Relaxed structures: Ge2As2Te5

The amount of Re in Ge2As2Te5 was varied, by putting it in place of one Ge atom in cells of 36 and 18 atoms. In each cell the atoms and the lattice relaxed.

Ge2As2Te5 (P-3m1), relaxed in rev-vdW-DF2 (VASP):
{"group": "P-3m1", "cell": {"a": 4.149, "c": 16.68}, "sites": [["As", "2c", 0, 0, 0.3216], ["Ge", "2d", "1/3", "2/3", 0.8935], ["Te", "1a", 0, 0, 0], ["Te", "2d", "1/3", "2/3", 0.2105], ["Te", "2d", "1/3", "2/3", 0.5851]]}

Re substituting for Ge in Ge2As2Te5 (P-3m1), 12.5% Re, spin-polarized, relaxed in rev-vdW-DF2 (VASP):
{"group": "P3m1", "cell": {"a": 8.294, "c": 16.399}, "sites": [["As", "1c", "2/3", "1/3", 0.3344], ["As", "1c", "2/3", "1/3", 0.6676], ["As", "3d", 0.1651, 0.3302, 0.3186], ["As", "3d", 0.166, 0.3319, 0.6771], ["Ge", "1b", "1/3", "2/3", 0.8858], ["Ge", "3d", 0.002, 0.501, 0.1065], ["Ge", "3d", 0.3333, 0.1667, 0.8938], ["Re", "1a", 0, 0, 0.106], ["Te", "1a", 0, 0, 0.416], ["Te", "1a", 0, 0, 0.7916], ["Te", "1b", "1/3", "2/3", 0.2118], ["Te", "1b", "1/3", "2/3", 0.5841], ["Te", "1c", "2/3", "1/3", 0.002], ["Te", "3d", 0, 0.5, 0.7919], ["Te", "3d", 0.1551, 0.3102, 0.0123], ["Te", "3d", 0.3072, 0.1536, 0.2019], ["Te", "3d", 0.3322, 0.1661, 0.5794], ["Te", "3d", 0.5005, 0.001, 0.4188]]}

Re substituting for Ge in Ge2As2Te5 (P-3m1), 12.5% Re, spin-polarized, relaxed in r2SCAN+rVV10 (VASP):
{"group": "P3m1", "cell": {"a": 8.221, "c": 16.71}, "sites": [["As", "1c", "2/3", "1/3", 0.3317], ["As", "1c", "2/3", "1/3", 0.6701], ["As", "3d", 0.1644, 0.3288, 0.3125], ["As", "3d", 0.1663, 0.3326, 0.6849], ["Ge", "1b", "1/3", "2/3", 0.884], ["Ge", "3d", 0.0034, 0.5017, 0.1051], ["Ge", "3d", 0.3329, 0.1665, 0.897], ["Re", "1a", 0, 0, 0.1038], ["Te", "1a", 0, 0, 0.4058], ["Te", "1a", 0, 0, 0.7965], ["Te", "1b", "1/3", "2/3", 0.2058], ["Te", "1b", "1/3", "2/3", 0.5946], ["Te", "1c", "2/3", "1/3", 0.0012], ["Te", "3d", 0.1555, 0.3111, 0.0105], ["Te", "3d", 0.3096, 0.1548, 0.1974], ["Te", "3d", 0.3316, 0.1658, 0.5885], ["Te", "3d", 0.5002, 0.0004, 0.7962], ["Te", "3d", 0.5011, 0.0022, 0.41]]}

Re substituting for Ge in Ge2As2Te5 (P-3m1), 25% Re, spin-polarized, relaxed in rev-vdW-DF2 (VASP):
18
Lattice="2.0605 -3.5689 0 2.0605 3.5689 0 0 0 33.0253" pbc="T T T"
Te 0 0 0.427
Re 2.061 -1.19 1.753
Te 2.061 1.19 3.167
As 0 0 5.219
Te 2.061 -1.19 6.701
Te 2.061 1.19 9.548
As 0 0 11.118
Te 2.061 -1.19 12.977
Ge 2.061 1.19 14.707
Te 0 0 16.498
Ge 2.061 -1.19 18.272
Te 2.061 1.19 20.01
As 0 0 21.853
Te 2.061 -1.19 23.433
Te 2.061 1.19 26.226
As 0 0 27.741
Te 2.061 -1.19 29.744
Ge 2.061 1.19 31.321
